Relaxed structures: Mg4Sn2STe5

In Mg4Sn2STe5, every Sn atom was replaced by Zn, Cd or Hg. Each began in the structure of Mg4Sn2STe5, and the atoms and the lattice relaxed within its symmetry.

Mg4Sn2STe5 (P3m1), relaxed in r2SCAN (our DFT code):
{"group": "P3m1", "cell": {"a": 4.238, "c": 20.875}, "sites": [["Mg", "1a", 0, 0, 0.2512], ["Mg", "1a", 0, 0, 0.7352], ["Mg", "1b", "1/3", "2/3", 0.4153], ["Mg", "1c", "2/3", "1/3", 0.0873], ["S", "1b", "1/3", "2/3", 0.6738], ["Sn", "1b", "1/3", "2/3", 0.9123], ["Sn", "1c", "2/3", "1/3", 0.592], ["Te", "1a", 0, 0, 0.0092], ["Te", "1a", 0, 0, 0.4979], ["Te", "1b", "1/3", "2/3", 0.1715], ["Te", "1c", "2/3", "1/3", 0.3357], ["Te", "1c", "2/3", "1/3", 0.8184]]}

Mg4Sn2STe5 (P3m1), relaxed in HSE03+SOC (our DFT code):
{"group": "P3m1", "cell": {"a": 4.231, "c": 20.825}, "sites": [["Mg", "1a", 0, 0, 0.2512], ["Mg", "1a", 0, 0, 0.735], ["Mg", "1b", "1/3", "2/3", 0.4153], ["Mg", "1c", "2/3", "1/3", 0.0873], ["S", "1b", "1/3", "2/3", 0.6738], ["Sn", "1b", "1/3", "2/3", 0.9123], ["Sn", "1c", "2/3", "1/3", 0.5921], ["Te", "1a", 0, 0, 0.0094], ["Te", "1a", 0, 0, 0.4979], ["Te", "1b", "1/3", "2/3", 0.1716], ["Te", "1c", "2/3", "1/3", 0.3358], ["Te", "1c", "2/3", "1/3", 0.8184]]}

Mg4Sn2STe5 (P3m1), relaxed in HSE06 (our DFT code):
{"group": "P3m1", "cell": {"a": 4.227, "c": 20.804}, "sites": [["Mg", "1a", 0, 0, 0.2513], ["Mg", "1a", 0, 0, 0.7352], ["Mg", "1b", "1/3", "2/3", 0.4153], ["Mg", "1c", "2/3", "1/3", 0.0874], ["S", "1b", "1/3", "2/3", 0.6736], ["Sn", "1b", "1/3", "2/3", 0.9124], ["Sn", "1c", "2/3", "1/3", 0.5921], ["Te", "1a", 0, 0, 0.0094], ["Te", "1a", 0, 0, 0.4977], ["Te", "1b", "1/3", "2/3", 0.1716], ["Te", "1c", "2/3", "1/3", 0.3357], ["Te", "1c", "2/3", "1/3", 0.8184]]}

Mg4Zn2STe5 (P3m1), unstable to distortion according to a learned potential, relaxed in PBEsol (our DFT code):
{"group": "P3m1", "cell": {"a": 4.039, "c": 19.931}, "sites": [["Mg", "1a", 0, 0, 0.2528], ["Mg", "1a", 0, 0, 0.7315], ["Mg", "1b", "1/3", "2/3", 0.4272], ["Mg", "1c", "2/3", "1/3", 0.0777], ["S", "1b", "1/3", "2/3", 0.6678], ["Te", "1a", 0, 0, 0.5188], ["Te", "1a", 0, 0, 0.9892], ["Te", "1b", "1/3", "2/3", 0.1665], ["Te", "1c", "2/3", "1/3", 0.3415], ["Te", "1c", "2/3", "1/3", 0.8275], ["Zn", "1b", "1/3", "2/3", 0.9045], ["Zn", "1c", "2/3", "1/3", 0.5949]]}

Mg4Zn2STe5 (P3m1), unstable to distortion according to a learned potential, relaxed in HSE03+SOC (our DFT code):
{"group": "P3m1", "cell": {"a": 4.077, "c": 20.047}, "sites": [["Mg", "1a", 0, 0, 0.2518], ["Mg", "1a", 0, 0, 0.7327], ["Mg", "1b", "1/3", "2/3", 0.4256], ["Mg", "1c", "2/3", "1/3", 0.0776], ["S", "1b", "1/3", "2/3", 0.6686], ["Te", "1a", 0, 0, 0.5174], ["Te", "1a", 0, 0, 0.9914], ["Te", "1b", "1/3", "2/3", 0.1671], ["Te", "1c", "2/3", "1/3", 0.3413], ["Te", "1c", "2/3", "1/3", 0.8273], ["Zn", "1b", "1/3", "2/3", 0.905], ["Zn", "1c", "2/3", "1/3", 0.5941]]}

Mg4Zn2STe5 (P3m1), unstable to distortion according to a learned potential, relaxed in HSE06 (our DFT code):
{"group": "P3m1", "cell": {"a": 4.076, "c": 19.974}, "sites": [["Mg", "1a", 0, 0, 0.2512], ["Mg", "1a", 0, 0, 0.7342], ["Mg", "1b", "1/3", "2/3", 0.4254], ["Mg", "1c", "2/3", "1/3", 0.0769], ["S", "1b", "1/3", "2/3", 0.6683], ["Te", "1a", 0, 0, 0.5175], ["Te", "1a", 0, 0, 0.991], ["Te", "1b", "1/3", "2/3", 0.1668], ["Te", "1c", "2/3", "1/3", 0.3412], ["Te", "1c", "2/3", "1/3", 0.8272], ["Zn", "1b", "1/3", "2/3", 0.9055], ["Zn", "1c", "2/3", "1/3", 0.5948]]}

Mg4Zn2STe5 (P3m1), unstable to distortion according to a learned potential, relaxed in LDA (CP2K):
{"group": "P3m1", "cell": {"a": 4.036, "c": 19.896}, "sites": [["Mg", "1a", 0, 0, 0.2535], ["Mg", "1a", 0, 0, 0.7314], ["Mg", "1b", "1/3", "2/3", 0.4277], ["Mg", "1c", "2/3", "1/3", 0.0777], ["S", "1b", "1/3", "2/3", 0.6665], ["Te", "1a", 0, 0, 0.5197], ["Te", "1a", 0, 0, 0.9882], ["Te", "1b", "1/3", "2/3", 0.1665], ["Te", "1c", "2/3", "1/3", 0.3418], ["Te", "1c", "2/3", "1/3", 0.8278], ["Zn", "1b", "1/3", "2/3", 0.9043], ["Zn", "1c", "2/3", "1/3", 0.595]]}

Mg4Cd2STe5 (P3m1), unstable to distortion according to a learned potential, relaxed in PBEsol (our DFT code):
{"group": "P3m1", "cell": {"a": 4.126, "c": 20.233}, "sites": [["Cd", "1b", "1/3", "2/3", 0.9087], ["Cd", "1c", "2/3", "1/3", 0.5946], ["Mg", "1a", 0, 0, 0.2527], ["Mg", "1a", 0, 0, 0.7339], ["Mg", "1b", "1/3", "2/3", 0.4224], ["Mg", "1c", "2/3", "1/3", 0.0828], ["S", "1b", "1/3", "2/3", 0.6699], ["Te", "1a", 0, 0, 0.5081], ["Te", "1a", 0, 0, 0.9982], ["Te", "1b", "1/3", "2/3", 0.1684], ["Te", "1c", "2/3", "1/3", 0.3382], ["Te", "1c", "2/3", "1/3", 0.8221]]}

Mg4Cd2STe5 (P3m1), unstable to distortion according to a learned potential, relaxed in HSE03+SOC (our DFT code):
{"group": "P3m1", "cell": {"a": 4.16, "c": 20.366}, "sites": [["Cd", "1b", "1/3", "2/3", 0.9093], ["Cd", "1c", "2/3", "1/3", 0.5942], ["Mg", "1a", 0, 0, 0.2521], ["Mg", "1a", 0, 0, 0.7355], ["Mg", "1b", "1/3", "2/3", 0.4212], ["Mg", "1c", "2/3", "1/3", 0.0828], ["S", "1b", "1/3", "2/3", 0.6701], ["Te", "1a", 0, 0, 0.5068], ["Te", "1a", 0, 0, 0.9997], ["Te", "1b", "1/3", "2/3", 0.1687], ["Te", "1c", "2/3", "1/3", 0.3379], ["Te", "1c", "2/3", "1/3", 0.8217]]}

Mg4Cd2STe5 (P3m1), unstable to distortion according to a learned potential, relaxed in HSE06 (our DFT code):
{"group": "P3m1", "cell": {"a": 4.156, "c": 20.327}, "sites": [["Cd", "1b", "1/3", "2/3", 0.9094], ["Cd", "1c", "2/3", "1/3", 0.5943], ["Mg", "1a", 0, 0, 0.252], ["Mg", "1a", 0, 0, 0.7359], ["Mg", "1b", "1/3", "2/3", 0.4212], ["Mg", "1c", "2/3", "1/3", 0.0826], ["S", "1b", "1/3", "2/3", 0.67], ["Te", "1a", 0, 0, 0.5068], ["Te", "1a", 0, 0, 0.9996], ["Te", "1b", "1/3", "2/3", 0.1686], ["Te", "1c", "2/3", "1/3", 0.3378], ["Te", "1c", "2/3", "1/3", 0.8218]]}

Mg4Cd2STe5 (P3m1), unstable to distortion according to a learned potential, relaxed in LDA (CP2K):
{"group": "P3m1", "cell": {"a": 4.127, "c": 20.21}, "sites": [["Cd", "1b", "1/3", "2/3", 0.9081], ["Cd", "1c", "2/3", "1/3", 0.5951], ["Mg", "1a", 0, 0, 0.2525], ["Mg", "1a", 0, 0, 0.7333], ["Mg", "1b", "1/3", "2/3", 0.4239], ["Mg", "1c", "2/3", "1/3", 0.0816], ["S", "1b", "1/3", "2/3", 0.6698], ["Te", "1a", 0, 0, 0.5097], ["Te", "1a", 0, 0, 0.9969], ["Te", "1b", "1/3", "2/3", 0.1679], ["Te", "1c", "2/3", "1/3", 0.3388], ["Te", "1c", "2/3", "1/3", 0.8225]]}

Mg4Hg2STe5 (P3m1), unstable to distortion according to a learned potential, relaxed in PBEsol (our DFT code):
{"group": "P3m1", "cell": {"a": 4.133, "c": 20.398}, "sites": [["Hg", "1b", "1/3", "2/3", 0.9085], ["Hg", "1c", "2/3", "1/3", 0.5922], ["Mg", "1a", 0, 0, 0.253], ["Mg", "1a", 0, 0, 0.7295], ["Mg", "1b", "1/3", "2/3", 0.4211], ["Mg", "1c", "2/3", "1/3", 0.0845], ["S", "1b", "1/3", "2/3", 0.6743], ["Te", "1a", 0, 0, 0.0001], ["Te", "1a", 0, 0, 0.5065], ["Te", "1b", "1/3", "2/3", 0.1695], ["Te", "1c", "2/3", "1/3", 0.3379], ["Te", "1c", "2/3", "1/3", 0.823]]}

Mg4Hg2STe5 (P3m1), unstable to distortion according to a learned potential, relaxed in HSE03+SOC (our DFT code):
{"group": "P3m1", "cell": {"a": 4.163, "c": 20.541}, "sites": [["Hg", "1b", "1/3", "2/3", 0.9087], ["Hg", "1c", "2/3", "1/3", 0.5908], ["Mg", "1a", 0, 0, 0.252], ["Mg", "1a", 0, 0, 0.73], ["Mg", "1b", "1/3", "2/3", 0.4196], ["Mg", "1c", "2/3", "1/3", 0.084], ["S", "1b", "1/3", "2/3", 0.6744], ["Te", "1a", 0, 0, 0.002], ["Te", "1a", 0, 0, 0.5062], ["Te", "1b", "1/3", "2/3", 0.1704], ["Te", "1c", "2/3", "1/3", 0.3382], ["Te", "1c", "2/3", "1/3", 0.8237]]}

Mg4Hg2STe5 (P3m1), unstable to distortion according to a learned potential, relaxed in HSE06 (our DFT code):
{"group": "P3m1", "cell": {"a": 4.161, "c": 20.494}, "sites": [["Hg", "1b", "1/3", "2/3", 0.9088], ["Hg", "1c", "2/3", "1/3", 0.5911], ["Mg", "1a", 0, 0, 0.252], ["Mg", "1a", 0, 0, 0.731], ["Mg", "1b", "1/3", "2/3", 0.4196], ["Mg", "1c", "2/3", "1/3", 0.084], ["S", "1b", "1/3", "2/3", 0.6739], ["Te", "1a", 0, 0, 0.0019], ["Te", "1a", 0, 0, 0.5059], ["Te", "1b", "1/3", "2/3", 0.1703], ["Te", "1c", "2/3", "1/3", 0.3382], ["Te", "1c", "2/3", "1/3", 0.8233]]}

Mg4Zn2STe5 (P3m1), held on the lattice of Mg4Sn2STe5, relaxed in r2SCAN (our DFT code):
{"group": "P3m1", "cell": {"a": 4.238, "c": 20.878}, "sites": [["Mg", "1a", 0, 0, 0.2458], ["Mg", "1a", 0, 0, 0.7212], ["Mg", "1b", "1/3", "2/3", 0.4173], ["Mg", "1c", "2/3", "1/3", 0.0735], ["S", "1b", "1/3", "2/3", 0.679], ["Te", "1a", 0, 0, 0.0029], ["Te", "1a", 0, 0, 0.524], ["Te", "1b", "1/3", "2/3", 0.1762], ["Te", "1c", "2/3", "1/3", 0.3483], ["Te", "1c", "2/3", "1/3", 0.8382], ["Zn", "1b", "1/3", "2/3", 0.8931], ["Zn", "1c", "2/3", "1/3", 0.5805]]}

Mg4Zn2STe5 (P3m1), held on the lattice of Mg4Sn2STe5, relaxed in PBEsol (our DFT code):
{"group": "P3m1", "cell": {"a": 4.203, "c": 20.615}, "sites": [["Mg", "1a", 0, 0, 0.2496], ["Mg", "1a", 0, 0, 0.7254], ["Mg", "1b", "1/3", "2/3", 0.4224], ["Mg", "1c", "2/3", "1/3", 0.0759], ["S", "1b", "1/3", "2/3", 0.674], ["Te", "1a", 0, 0, 0.5222], ["Te", "1a", 0, 0, 0.9955], ["Te", "1b", "1/3", "2/3", 0.1711], ["Te", "1c", "2/3", "1/3", 0.3447], ["Te", "1c", "2/3", "1/3", 0.8341], ["Zn", "1b", "1/3", "2/3", 0.8982], ["Zn", "1c", "2/3", "1/3", 0.5869]]}

Mg4Zn2STe5 (P3m1), held on the lattice of Mg4Sn2STe5, relaxed in HSE03+SOC (our DFT code):
{"group": "P3m1", "cell": {"a": 4.231, "c": 20.825}, "sites": [["Mg", "1a", 0, 0, 0.246], ["Mg", "1a", 0, 0, 0.7224], ["Mg", "1b", "1/3", "2/3", 0.4174], ["Mg", "1c", "2/3", "1/3", 0.0739], ["S", "1b", "1/3", "2/3", 0.6786], ["Te", "1a", 0, 0, 0.0022], ["Te", "1a", 0, 0, 0.5231], ["Te", "1b", "1/3", "2/3", 0.1754], ["Te", "1c", "2/3", "1/3", 0.3475], ["Te", "1c", "2/3", "1/3", 0.8372], ["Zn", "1b", "1/3", "2/3", 0.8945], ["Zn", "1c", "2/3", "1/3", 0.5818]]}

Mg4Zn2STe5 (P3m1), held on the lattice of Mg4Sn2STe5, relaxed in HSE06 (our DFT code):
{"group": "P3m1", "cell": {"a": 4.227, "c": 20.804}, "sites": [["Mg", "1a", 0, 0, 0.2435], ["Mg", "1a", 0, 0, 0.7253], ["Mg", "1b", "1/3", "2/3", 0.4167], ["Mg", "1c", "2/3", "1/3", 0.0699], ["S", "1b", "1/3", "2/3", 0.6791], ["Te", "1a", 0, 0, 0.0005], ["Te", "1a", 0, 0, 0.5254], ["Te", "1b", "1/3", "2/3", 0.1747], ["Te", "1c", "2/3", "1/3", 0.3483], ["Te", "1c", "2/3", "1/3", 0.8369], ["Zn", "1b", "1/3", "2/3", 0.8959], ["Zn", "1c", "2/3", "1/3", 0.5838]]}

Mg4Zn2STe5 (P3m1), held on the lattice of Mg4Sn2STe5, relaxed in LDA (CP2K):
{"group": "P3m1", "cell": {"a": 4.204, "c": 20.515}, "sites": [["Mg", "1a", 0, 0, 0.2498], ["Mg", "1a", 0, 0, 0.7239], ["Mg", "1b", "1/3", "2/3", 0.4223], ["Mg", "1c", "2/3", "1/3", 0.0755], ["S", "1b", "1/3", "2/3", 0.6731], ["Te", "1a", 0, 0, 0.5238], ["Te", "1a", 0, 0, 0.9953], ["Te", "1b", "1/3", "2/3", 0.1718], ["Te", "1c", "2/3", "1/3", 0.3455], ["Te", "1c", "2/3", "1/3", 0.8353], ["Zn", "1b", "1/3", "2/3", 0.8974], ["Zn", "1c", "2/3", "1/3", 0.5864]]}
